Relaxed structures: Ge3N4

A uniaxial stress strained Ge3N4 along [0001]. Positive strain is tensile. The atoms and the rest of the lattice relaxed, so that the only stress is the imposed one.

Ge3N4 (P31c), +1.2% uniaxial strain along [0001], relaxed in PBEsol (Quantum ESPRESSO):
{"group": "P31c", "cell": {"a": 8.204, "c": 6.02}, "sites": [["Ge", "6c", 0.0818, 0.5725, 0.3042], ["Ge", "6c", 0.0843, 0.2535, 0.0097], ["N", "2a", 0, 0, 0.0085], ["N", "2b", "1/3", "2/3", 0.3646], ["N", "6c", 0.0039, 0.3204, 0.2634], ["N", "6c", 0.0442, 0.6568, 0.033]]}

Ge3N4 (P31c), +2.4% uniaxial strain along [0001], relaxed in PBEsol (Quantum ESPRESSO):
{"group": "P31c", "cell": {"a": 8.178, "c": 6.092}, "sites": [["Ge", "6c", 0.0809, 0.573, 0.3031], ["Ge", "6c", 0.0832, 0.2538, 0.0106], ["N", "2a", 0, 0, 0.0094], ["N", "2b", "1/3", "2/3", 0.3628], ["N", "6c", 0.0035, 0.32, 0.2641], ["N", "6c", 0.0445, 0.6567, 0.0328]]}

Ge3N4 (P31c), +3.6% uniaxial strain along [0001], relaxed in PBEsol (Quantum ESPRESSO):
{"group": "P31c", "cell": {"a": 8.155, "c": 6.163}, "sites": [["Ge", "6c", 0.08, 0.5733, 0.198], ["Ge", "6c", 0.0823, 0.254, 0.4884], ["N", "2a", 0, 0, 0.4894], ["N", "2b", "1/3", "2/3", 0.1401], ["N", "6c", 0.0034, 0.3195, 0.2349], ["N", "6c", 0.0445, 0.6565, 0.4676]]}

Ge3N4 (P31c), +3.6% uniaxial strain along [0001], other dimensions held, relaxed in PBEsol (Quantum ESPRESSO):
{"group": "P31c", "cell": {"a": 8.23, "c": 6.163}, "sites": [["Ge", "6c", 0.0808, 0.5727, 0.3017], ["Ge", "6c", 0.0835, 0.2537, 0.0118], ["N", "2a", 0, 0, 0.0112], ["N", "2b", "1/3", "2/3", 0.3575], ["N", "6c", 0.006, 0.32, 0.2664], ["N", "6c", 0.0445, 0.6561, 0.0317]]}
